Relaxed structures: Ga4N2PSb

One point defect at a time was put into Ga4N2PSb: Ga-on-P antisite; Ga-on-Sb antisite. The perfect cell has 32 atoms. Its lattice was held, and the atoms relaxed.

Ga4N2PSb (Pmm2), relaxed in r2SCAN:
{"group": "Pmm2", "cell": {"a": 3.629, "b": 3.683, "c": 10.166}, "sites": [["Ga", "1b", 0, 0.5, 0.5547], ["Ga", "1b", 0, 0.5, 0.9254], ["Ga", "1c", 0.5, 0, 0.2761], ["Ga", "1c", 0.5, 0, 0.7406], ["N", "1a", 0, 0, 0.8307], ["N", "1d", 0.5, 0.5, 0.6524], ["P", "1a", 0, 0, 0.4151], ["Sb", "1d", 0.5, 0.5, 0.1049]]}

Ga4N2PSb (Pmm2), relaxed in PBEsol:
{"group": "Pmm2", "cell": {"a": 3.591, "b": 3.651, "c": 10.34}, "sites": [["Ga", "1a", 0, 0, 0.5551], ["Ga", "1a", 0, 0, 0.9219], ["Ga", "1d", 0.5, 0.5, 0.2789], ["Ga", "1d", 0.5, 0.5, 0.7396], ["N", "1b", 0, 0.5, 0.8312], ["N", "1c", 0.5, 0, 0.6509], ["P", "1b", 0, 0.5, 0.4163], ["Sb", "1c", 0.5, 0, 0.1061]]}

A neutral Ga-on-P antisite in Ga4N2PSb (Pmm2), 32-atom cell, relaxed in r2SCAN:
{"group": "Fmm2", "cell": {"a": 7.367, "b": 14.515, "c": 20.333}, "sites": [["Ga", "4a", 0, 0, 0.0454], ["Ga", "8b", 0.25, 0.25, 0.2923], ["Ga", "8b", 0.25, 0.25, 0.4717], ["Ga", "8c", 0, 0.1214, 0.6104], ["Ga", "8c", 0, 0.124, 0.8806], ["Ga", "8c", 0, 0.1251, 0.3803], ["Ga", "8c", 0, 0.1284, 0.1109], ["Ga", "8d", 0.2424, 0, 0.9717], ["Ga", "8d", 0.2488, 0, 0.2875], ["N", "4a", 0, 0, 0.3346], ["N", "4a", 0, 0, 0.8337], ["N", "8c", 0, 0.2499, 0.8361], ["N", "16e", 0.2483, 0.1271, 0.4214], ["P", "4a", 0, 0, 0.54], ["P", "8c", 0, 0.2463, 0.5422], ["Sb", "16e", 0.2485, 0.1283, 0.1984]]}

A neutral Ga-on-P antisite in Ga4N2PSb (Pmm2), 32-atom cell, relaxed in PBEsol:
{"group": "Fmm2", "cell": {"a": 7.301, "b": 14.363, "c": 20.679}, "sites": [["Ga", "4a", 0, 0, 0.0464], ["Ga", "8b", 0.25, 0.25, 0.2918], ["Ga", "8b", 0.25, 0.25, 0.4722], ["Ga", "8c", 0, 0.1209, 0.6102], ["Ga", "8c", 0, 0.1243, 0.8804], ["Ga", "8c", 0, 0.125, 0.3803], ["Ga", "8c", 0, 0.1295, 0.111], ["Ga", "8d", 0.2413, 0, 0.9713], ["Ga", "8d", 0.2488, 0, 0.2878], ["N", "4a", 0, 0, 0.3342], ["N", "4a", 0, 0, 0.8333], ["N", "8c", 0, 0.2499, 0.3354], ["N", "16e", 0.2488, 0.1268, 0.4222], ["P", "4a", 0, 0, 0.5398], ["P", "8c", 0, 0.2459, 0.5421], ["Sb", "16e", 0.2487, 0.1281, 0.198]]}

A neutral Ga-on-Sb antisite in Ga4N2PSb (Pmm2), 32-atom cell, relaxed in r2SCAN:
{"group": "Fmm2", "cell": {"a": 7.367, "b": 14.515, "c": 20.333}, "sites": [["Ga", "4a", 0, 0, 0.0666], ["Ga", "8b", 0.25, 0.25, 0.2539], ["Ga", "8b", 0.25, 0.25, 0.4868], ["Ga", "8c", 0, 0.1032, 0.1681], ["Ga", "8c", 0, 0.1246, 0.3458], ["Ga", "8c", 0, 0.1276, 0.8497], ["Ga", "8c", 0, 0.1323, 0.6586], ["Ga", "8d", 0.2389, 0, 0.7561], ["Ga", "8d", 0.239, 0, 0.9873], ["N", "4a", 0, 0, 0.2962], ["N", "4a", 0, 0, 0.8027], ["N", "8c", 0, 0.2499, 0.298], ["N", "16e", 0.2464, 0.124, 0.7097], ["P", "16e", 0.2452, 0.1246, 0.4174], ["Sb", "4a", 0, 0, 0.5722], ["Sb", "8c", 0, 0.225, 0.0726]]}

A neutral Ga-on-Sb antisite in Ga4N2PSb (Pmm2), 32-atom cell, relaxed in PBEsol:
{"group": "Fmm2", "cell": {"a": 7.301, "b": 14.363, "c": 20.679}, "sites": [["Ga", "4a", 0, 0, 0.0678], ["Ga", "8b", 0.25, 0.25, 0.2539], ["Ga", "8b", 0.25, 0.25, 0.4872], ["Ga", "8c", 0, 0.102, 0.1694], ["Ga", "8c", 0, 0.1243, 0.3458], ["Ga", "8c", 0, 0.1281, 0.85], ["Ga", "8c", 0, 0.1339, 0.658], ["Ga", "8d", 0.2379, 0, 0.7561], ["Ga", "8d", 0.2379, 0, 0.9859], ["N", "4a", 0, 0, 0.2966], ["N", "4a", 0, 0, 0.8037], ["N", "8c", 0, 0.2497, 0.2985], ["N", "16e", 0.2451, 0.124, 0.7091], ["P", "16e", 0.2448, 0.1253, 0.4173], ["Sb", "4a", 0, 0, 0.5717], ["Sb", "8c", 0, 0.2208, 0.0725]]}
